Relaxed structures: VInSbF6

Biaxial strain was applied to VInSbF6 in the (0001) plane. Positive strain is tensile. Indices refer to the conventional cell of the ordered crystal (P3). The atoms and the rest of the lattice relaxed, so that the only stress is the imposed one.

VInSbF6 (P3), -1% biaxial strain in the (0001) plane, spin-polarized, relaxed in r2SCAN+rVV10:
{"group": "P3", "cell": {"a": 5.784, "c": 5.024}, "sites": [["F", "3d", 0.0705, 0.7376, 0.3079], ["F", "3d", 0.4551, 0.0395, 0.693], ["In", "1a", 0, 0, 0.9701], ["Sb", "1c", "2/3", "1/3", 0.4236], ["V", "1b", "1/3", "2/3", 0.5093]]}

VInSbF6 (P3), -1% biaxial strain in the (0001) plane, spin-polarized, relaxed in rVV10:
{"group": "P3", "cell": {"a": 5.863, "c": 5.023}, "sites": [["F", "3d", 0.0656, 0.7267, 0.3058], ["F", "3d", 0.4454, 0.0317, 0.7027], ["In", "1a", 0, 0, 0.9466], ["Sb", "1c", "2/3", "1/3", 0.4229], ["V", "1b", "1/3", "2/3", 0.5106]]}

VInSbF6 (P3), +1% biaxial strain in the (0001) plane, spin-polarized, relaxed in r2SCAN+rVV10:
{"group": "P3", "cell": {"a": 5.901, "c": 4.784}, "sites": [["F", "3d", 0.0714, 0.7323, 0.3031], ["F", "3d", 0.4564, 0.0422, 0.7004], ["In", "1a", 0, 0, 0.9613], ["Sb", "1c", "2/3", "1/3", 0.4221], ["V", "1b", "1/3", "2/3", 0.5121]]}

VInSbF6 (P3), +1% biaxial strain in the (0001) plane, spin-polarized, relaxed in rVV10:
{"group": "P3", "cell": {"a": 5.981, "c": 4.799}, "sites": [["F", "3d", 0.066, 0.7208, 0.3021], ["F", "3d", 0.4451, 0.0347, 0.7082], ["In", "1a", 0, 0, 0.9412], ["Sb", "1c", "2/3", "1/3", 0.4206], ["V", "1b", "1/3", "2/3", 0.513]]}

VInSbF6 (P3), +2% biaxial strain in the (0001) plane, spin-polarized, relaxed in r2SCAN+rVV10:
{"group": "P3", "cell": {"a": 5.959, "c": 4.683}, "sites": [["F", "3d", 0.0719, 0.7296, 0.301], ["F", "3d", 0.4562, 0.0437, 0.7031], ["In", "1a", 0, 0, 0.9587], ["Sb", "1c", "2/3", "1/3", 0.4214], ["V", "1b", "1/3", "2/3", 0.5132]]}

VInSbF6 (P3), +2% biaxial strain in the (0001) plane, spin-polarized, relaxed in rVV10:
{"group": "P3", "cell": {"a": 6.041, "c": 4.698}, "sites": [["F", "3d", 0.0664, 0.7182, 0.3006], ["F", "3d", 0.4446, 0.0365, 0.7106], ["In", "1a", 0, 0, 0.9387], ["Sb", "1c", "2/3", "1/3", 0.4196], ["V", "1b", "1/3", "2/3", 0.5139]]}

VInSbF6 (P3), +2% biaxial strain in the (0001) plane, other dimensions held, spin-polarized, relaxed in r2SCAN+rVV10:
{"group": "P3", "cell": {"a": 5.959, "c": 4.901}, "sites": [["F", "3d", 0.0718, 0.7304, 0.3059], ["F", "3d", 0.4537, 0.0428, 0.6913], ["In", "1a", 0, 0, 0.9801], ["Sb", "1c", "2/3", "1/3", 0.4258], ["V", "1b", "1/3", "2/3", 0.5083]]}

VInSbF6 (P3), +2% biaxial strain in the (0001) plane, other dimensions held, spin-polarized, relaxed in rVV10:
{"group": "P3", "cell": {"a": 6.041, "c": 4.905}, "sites": [["F", "3d", 0.0654, 0.7167, 0.3039], ["F", "3d", 0.4412, 0.0347, 0.7004], ["In", "1a", 0, 0, 0.9577], ["Sb", "1c", "2/3", "1/3", 0.4262], ["V", "1b", "1/3", "2/3", 0.5091]]}
